Relaxed structures: Mg2In

In Mg2In, every Mg atom was replaced by Al or Ag. Each began in the structure of Mg2In, and the atoms and the lattice relaxed within its symmetry.

Al2In (C2/m), relaxed in optPBE-vdW (VASP):
{"group": "C2/m", "cell": {"a": 11.16, "b": 3.046, "c": 3.997, "beta": 110.59}, "sites": [["Al", "4i", 0.1886, 0.5, 0.6894], ["In", "2a", 0, 0, 0]]}

Al2In (C2/m), relaxed in r2SCAN (our DFT code):
{"group": "C2/m", "cell": {"a": 10.713, "b": 2.959, "c": 4.008, "beta": 111.67}, "sites": [["Al", "4i", 0.1844, 0.5, 0.6847], ["In", "2a", 0, 0, 0]]}

Al2In (C2/m), relaxed in HSE06 (our DFT code):
{"group": "C2/m", "cell": {"a": 10.878, "b": 2.96, "c": 4.057, "beta": 111.88}, "sites": [["Al", "4i", 0.1865, 0.5, 0.6869], ["In", "2a", 0, 0, 0]]}

Ag2In (Immm), relaxed in PBEsol (our DFT code):
{"group": "Immm", "cell": {"a": 3.25, "b": 3.784, "c": 8.984}, "sites": [["Ag", "4i", 0, 0, 0.3294], ["In", "2a", 0, 0, 0]]}

Ag2In (started in Immm), relaxed in r2SCAN (our DFT code):
{"group": "C2/m", "cell": {"a": 9.851, "b": 3.288, "c": 3.825, "beta": 112.75}, "sites": [["Ag", "4i", 0.171, 0.5, 0.6712], ["In", "2a", 0, 0, 0]]}

Ag2In (started in Immm), relaxed in HSE06 (our DFT code):
{"group": "C2/m", "cell": {"a": 9.914, "b": 3.419, "c": 3.701, "beta": 111.87}, "sites": [["Ag", "4i", 0.1714, 0.5, 0.6714], ["In", "2a", 0, 0, 0]]}

Ag2In (C2/m), held on the lattice of Mg2In, relaxed in PBEsol (our DFT code):
{"group": "C2/m", "cell": {"a": 10.298, "b": 3.232, "c": 4.467, "beta": 115.54}, "sites": [["Ag", "4i", 0.1767, 0.5, 0.6768], ["In", "2a", 0, 0, 0]]}

Ag2In (C2/m), held on the lattice of Mg2In, relaxed in optPBE-vdW (VASP):
{"group": "C2/m", "cell": {"a": 10.265, "b": 3.367, "c": 4.479, "beta": 115.24}, "sites": [["Ag", "4i", 0.173, 0.5, 0.6728], ["In", "2a", 0, 0, 0]]}

Ag2In (C2/m), held on the lattice of Mg2In, relaxed in r2SCAN (our DFT code):
{"group": "C2/m", "cell": {"a": 10.316, "b": 3.248, "c": 4.482, "beta": 115.61}, "sites": [["Ag", "4i", 0.1749, 0.5, 0.675], ["In", "2a", 0, 0, 0]]}

Ag2In (C2/m), held on the lattice of Mg2In, relaxed in HSE06 (our DFT code):
{"group": "C2/m", "cell": {"a": 10.413, "b": 3.274, "c": 4.45, "beta": 115.1}, "sites": [["Ag", "4i", 0.1739, 0.5, 0.6732], ["In", "2a", 0, 0, 0]]}
